Relaxed structures: VPd

Films of VPd with (110) faces were cut to different thicknesses. Each has the bulk's composition, and bare surfaces. Indices refer to the conventional cell of the ordered crystal (Pnma). On the hexagonal axes of the simpler crystal in which V and Pd aren't told apart, (110) is of the type {10-14}. The in-plane lattice was held at the bulk's, and all atoms relaxed.

VPd (Pnma), relaxed in PBEsol:
{"group": "Pnma", "cell": {"a": 9.217, "b": 4.342, "c": 5.463}, "sites": [["Pd", "4c", 0.0826, 0.25, 0.7446], ["Pd", "4c", 0.1659, 0.75, 0.0039], ["V", "4c", 0.0817, 0.25, 0.2511], ["V", "4c", 0.1629, 0.75, 0.513]]}

The (110) surface of VPd (Pnma), 3.9 Å film, relaxed in PBEsol:
16
Lattice="10.189 0 0 0 5.4634 0 0 0 16.268" pbc="T T F"
Pd 8.553 0.046 6.744
V 8.703 2.745 6.995
Pd 3.626 4.181 7.003
V 3.288 1.402 7.288
Pd 6.026 2.583 7.28
Pd 0.706 1.335 7.357
V 5.905 5.409 7.527
V 0.376 4.03 7.558
V 2.434 0.055 8.741
V 7.962 1.433 8.71
Pd 7.632 4.128 8.911
Pd 2.313 2.88 8.988
V 5.05 4.062 8.98
Pd 4.712 1.283 9.265
V 9.825 2.718 9.273
Pd 9.975 5.417 9.524

The (110) surface of VPd (Pnma), 3.9 Å film, relaxed in r2SCAN:
16
Lattice="10.2412 0 0 0 5.5135 0 0 0 16.268" pbc="T T F"
Pd 8.516 0.034 6.64
V 8.725 2.774 6.977
Pd 3.663 4.252 6.997
Pd 0.663 1.358 7.316
V 3.261 1.426 7.302
Pd 6.095 2.557 7.314
V 5.946 5.413 7.539
V 0.262 4.109 7.586
V 2.435 0.101 8.729
V 8.119 1.404 8.682
Pd 2.286 2.957 8.954
V 5.12 4.087 8.966
Pd 7.718 4.155 8.952
Pd 4.718 1.261 9.271
V 9.898 2.739 9.291
Pd 10.106 5.479 9.628

The (110) surface of VPd (Pnma), 5.9 Å film, spin-polarized, relaxed in PBEsol:
24
Lattice="10.189 0 0 0 5.4634 0 0 0 18.2322" pbc="T T F"
Pd 8.729 0.05 6.968
V 3.693 1.459 7.038
Pd 3.705 4.294 6.979
Pd 1.001 1.303 7.223
V 8.835 2.676 7.242
V 6.09 0.007 7.335
Pd 6.021 2.714 7.251
V 0.839 4.099 7.384
Pd 2.525 2.736 8.884
Pd 7.618 4.066 8.944
V 7.613 1.341 8.995
V 2.486 5.419 9.061
V 10.021 2.687 9.172
V 4.895 4.073 9.237
Pd 9.982 0.004 9.348
Pd 4.89 1.334 9.288
V 1.48 1.368 10.849
V 6.417 2.739 10.897
Pd 1.318 4.034 11.009
V 3.673 5.408 10.99
Pd 6.487 5.446 10.981
V 8.814 4.191 11.194
Pd 8.803 1.562 11.253
Pd 3.779 2.781 11.264

The (110) surface of VPd (Pnma), 5.9 Å film, spin-polarized, relaxed in r2SCAN (doubtful):
24
Lattice="10.2412 0 0 0 5.5135 0 0 0 18.2322" pbc="T T F"
Pd 3.695 4.251 6.907
Pd 8.792 5.512 6.946
V 3.632 1.454 6.992
V 8.68 2.69 7.009
V 6.072 0.004 7.17
Pd 0.891 1.431 7.177
Pd 6.027 2.739 7.208
V 0.985 4.244 7.206
Pd 2.49 2.74 8.912
V 7.704 1.328 9.026
Pd 7.633 4.081 8.979
V 2.541 5.479 9.037
V 10.031 2.723 9.195
V 4.868 4.085 9.206
Pd 4.939 1.324 9.253
Pd 10.082 5.497 9.32
V 1.345 1.488 11.026
Pd 6.545 5.495 11.024
V 6.5 2.761 11.062
Pd 1.439 4.188 11.055
V 8.939 4.211 11.24
V 3.892 5.447 11.223
Pd 8.877 1.494 11.325
Pd 3.78 2.755 11.286

The (110) surface of VPd (Pnma), 7.9 Å film, relaxed in PBEsol:
32
Lattice="10.189 0 0 0 5.4634 0 0 0 20.1963" pbc="T T F"
Pd 8.256 0.029 6.628
Pd 3.961 4.189 6.863
V 8.732 2.724 7.024
V 3.626 1.329 7.06
Pd 0.544 1.214 7.221
V 0.188 4.033 7.404
Pd 6.02 2.549 7.747
V 5.927 5.345 7.888
V 2.397 5.404 8.414
Pd 2.294 2.751 8.499
V 8.113 1.288 8.792
Pd 7.895 4.074 8.907
V 10.09 2.631 9.422
V 4.532 4.033 9.382
Pd 4.363 1.282 9.456
Pd 0.025 5.38 9.625
Pd 6.462 0.083 10.571
Pd 2.125 4.181 10.741
V 1.956 1.43 10.814
V 6.586 2.832 10.774
Pd 8.782 1.389 11.289
V 8.564 4.175 11.404
Pd 4.194 2.713 11.697
V 4.091 0.059 11.783
V 0.56 0.119 12.308
Pd 0.468 2.914 12.449
V 6.3 1.43 12.793
Pd 5.943 4.249 12.975
V 2.861 4.134 13.137
V 7.945 2.739 13.172
Pd 2.527 1.275 13.333
Pd 8.421 5.434 13.568

The (110) surface of VPd (Pnma), 7.9 Å film, relaxed in r2SCAN:
32
Lattice="10.2412 0 0 0 5.5135 0 0 0 20.1963" pbc="T T F"
Pd 8.304 0.032 6.6
Pd 3.978 4.232 6.839
V 3.504 1.293 7.011
V 8.78 2.727 7.013
Pd 0.575 1.218 7.195
V 0.175 4.055 7.402
Pd 6.05 2.537 7.697
V 5.94 5.389 7.879
V 2.408 5.443 8.445
Pd 2.298 2.786 8.506
V 8.174 1.296 8.789
Pd 7.907 4.106 8.875
Pd 4.385 1.297 9.416
V 10.125 2.648 9.421
V 4.576 4.064 9.369
Pd 0.016 5.416 9.618
Pd 6.505 0.097 10.578
V 1.945 1.45 10.828
V 6.638 2.865 10.775
Pd 2.136 4.217 10.78
Pd 8.856 1.408 11.322
V 8.588 4.217 11.408
Pd 4.223 2.727 11.69
V 4.113 0.07 11.751
V 0.581 0.125 12.317
Pd 0.471 2.977 12.5
V 6.346 1.459 12.795
Pd 5.946 4.295 13.002
V 7.982 2.787 13.183
V 3.017 4.221 13.185
Pd 2.543 1.282 13.358
Pd 8.458 5.481 13.596

The (110) surface of VPd (Pnma), 9.8 Å film, spin-polarized, relaxed in PBEsol (doubtful):
40
Lattice="10.189 0 0 0 5.4634 0 0 0 22.1605" pbc="T T F"
Pd 8.248 0.015 6.595
Pd 3.947 4.274 6.854
V 3.824 1.431 6.955
V 8.673 2.717 6.995
Pd 0.435 1.239 7.371
V 0.22 4.088 7.563
Pd 6.059 2.682 7.688
V 5.962 5.433 7.852
Pd 2.307 2.762 8.456
V 2.374 5.414 8.514
V 8.137 1.324 8.792
Pd 8 4.112 8.889
Pd 4.411 1.376 9.421
V 4.435 4.112 9.351
V 10.105 2.644 9.552
Pd 10.173 5.445 9.811
Pd 6.454 0.065 10.482
V 6.501 2.788 10.469
V 2.091 1.4 10.714
Pd 2.095 4.159 10.758
Pd 8.562 1.427 11.402
V 8.566 4.132 11.446
V 4.156 0.057 11.692
Pd 4.203 2.796 11.679
Pd 0.484 2.713 12.349
V 0.552 5.376 12.608
Pd 6.246 4.108 12.74
V 6.222 1.381 12.809
Pd 2.657 1.381 13.272
V 2.52 4.055 13.368
V 8.283 2.682 13.646
Pd 8.35 0.031 13.704
V 4.695 2.702 14.309
Pd 4.598 5.413 14.472
V 0.248 1.356 14.598
Pd 0.033 3.97 14.789
V 6.833 4.162 15.205
V 1.984 5.448 15.165
Pd 6.71 1.542 15.307
Pd 2.409 2.747 15.566

The (110) surface of VPd (Pnma), 9.8 Å film, spin-polarized, relaxed in r2SCAN (doubtful):
40
Lattice="10.2412 0 0 0 5.5135 0 0 0 22.1605" pbc="T T F"
Pd 8.286 5.501 6.409
V 8.306 2.739 6.572
V 3.75 1.434 6.825
Pd 3.832 4.294 6.813
Pd 0.217 1.432 7.336
V 0.223 4.193 7.352
Pd 5.969 2.704 7.633
V 5.969 5.479 7.648
Pd 2.26 2.79 8.446
V 2.25 0.001 8.526
V 8.139 1.272 8.687
Pd 8.095 4.066 8.726
Pd 4.396 1.336 9.414
V 4.387 4.079 9.381
Pd 10.206 0.031 9.734
V 10.218 2.774 9.701
V 6.498 2.741 10.368
Pd 6.486 5.476 10.388
V 2.127 1.464 10.765
Pd 2.114 4.201 10.789
Pd 8.598 1.444 11.371
V 8.584 4.221 11.396
Pd 4.225 2.719 11.772
V 4.214 5.498 11.792
Pd 0.506 2.787 12.426
V 0.494 0.017 12.46
Pd 6.316 4.092 12.747
V 6.324 1.323 12.78
Pd 2.616 1.31 13.434
V 2.572 4.029 13.473
V 8.462 2.758 13.634
Pd 8.451 0.033 13.715
V 4.742 2.723 14.513
Pd 4.742 5.461 14.528
V 0.247 1.436 14.808
Pd 0.254 4.189 14.825
Pd 6.88 1.537 15.347
V 6.961 4.191 15.335
V 2.406 5.496 15.588
Pd 2.426 2.745 15.752
